Crystal record: AlLa3Y2 (P4/mmm)

AlLa3Y2 was built from MgLa3Y2 (P4/mmm) by replacing Mg by Al.

Method
Our DFT code relaxed the cell in PBEsol, with our DFT code's soft PAW datasets, plane waves to 420 eV, Gaussian smearing of 0.1 eV. A copy was also relaxed with the machine-learned potential SevenNet-0.

Computing times, on virtual CPUs of a shared AMD EPYC server
Method | k-points | One run
PBEsol (our DFT code) | 10×10×3 | 32 s on 1 CPU
mBEEF (VASP) | 10×10×3 | not given
SevenNet-0 | n/a | under 1 s on 1 CPU
One run is the wall time to compute the 6-atom cell from scratch, at fixed geometry with those k-points, plus any analysis of its bands, orbitals and charges, which differs between methods.

A machine-learned potential finds that this structure, once disturbed, distorts and gains at least 12 meV per atom. PBEsol: This metal's shear constants change too much with the k-mesh or smearing to give. The plasma energy is the unscreened one, from the bands' slopes on the Fermi surface, which was sampled on a fine grid of its own, and not on the k-mesh. It is not the plasmon's energy, which is shifted by transitions between bands. Among metals that have been measured, Drude fits to optical data mostly come within 10% of such values for simple and noble metals. They are up to about 40% lower for transition metals and their compounds, and lower still for strongly correlated ones. The mean over directions is a root mean square. The product ρλ of resistivity and mean free path follows from the Fermi surface alone, which was sampled on a fine grid of its own, and not on the k-mesh. It assumes one mean free path λ for all electrons, and gives neither ρ nor λ by itself. The smaller it is, the less resistivity a thin film's or wire's surfaces add. As a guide to real films it is rough: among metals that have been measured, fits to resistivity against thickness match it for some, and are larger for most, at times tenfold. The mean over directions is a harmonic one, and can be far from the value in any one direction: here the values in the basal plane and along c differ by a factor of up to 1.7.

Structure
The crystal is tetragonal (P4/mmm). Its primitive cell in fractional coordinates:
a, b, c = 3.672, 3.672, 13.765 Å; α, β, γ = 90°, 90°, 90°
Al 0.5 0.5 0.5
Y 0.5 0.5 0.175
Y 0.5 0.5 0.825
La 0 0 0
La 0 0 0.3627
La 0 0 0.6373

Properties
Property | Method and value
Formation energy (eV/atom) | PBEsol gives −0.073, SevenNet-0 gives −0.104
Volume per atom (Å³) | PBEsol gives 30.94, SevenNet-0 gives 32.56
Drude plasma energy (mean over directions), in eV | PBEsol gives 3.15
Resistivity times mean free path, ρλ (mean over directions), in 10⁻¹⁶ Ω m² | PBEsol gives 16.3

It has no band gap in PBEsol, and the states at the Fermi level are mainly La d and Y d. The hybrid HSE06 in our DFT code has no result, as it relaxes the parent to another structure. The hybrid HSE12s in our DFT code has no result, as it relaxes the parent to another structure.

Stability
At 0 K, PBEsol finds no imaginary vibration at the zone centre, though SevenNet-0 finds almost no stiffness against one strain.